Relaxed structures: SnC

One point defect at a time was put into strained SnC: C vacancy (site 2 of 2); Sn vacancy (site 1 of 2); Sn vacancy (site 2 of 2). The perfect cell has 32 atoms. Its lattice was held, and the atoms relaxed.

A neutral C vacancy (site 2 of 2) in SnC (P63mc), under +0.8% of biaxial strain in the (0001) plane, 32-atom cell, relaxed in PBEsol:
{"group": "P3m1", "cell": {"a": 7.169, "c": 11.594}, "sites": [["C", "1a", 0, 0, 0.9998], ["C", "1b", "1/3", "2/3", 0.2505], ["C", "1c", "2/3", "1/3", 0.7503], ["C", "3d", 0.1665, 0.333, 0.7485], ["C", "3d", 0.3313, 0.1657, 0.2526], ["C", "3d", 0.5002, 0.0004, 0.0004], ["C", "3d", 0.5005, 0.001, 0.4996], ["Sn", "1a", 0, 0, 0.3226], ["Sn", "1a", 0, 0, 0.8116], ["Sn", "1b", "1/3", "2/3", 0.0618], ["Sn", "1c", "2/3", "1/3", 0.5617], ["Sn", "3d", 0.0002, 0.5001, 0.312], ["Sn", "3d", 0.1648, 0.3296, 0.5579], ["Sn", "3d", 0.3321, 0.166, 0.0629], ["Sn", "3d", 0.5, 0.0001, 0.8108]]}
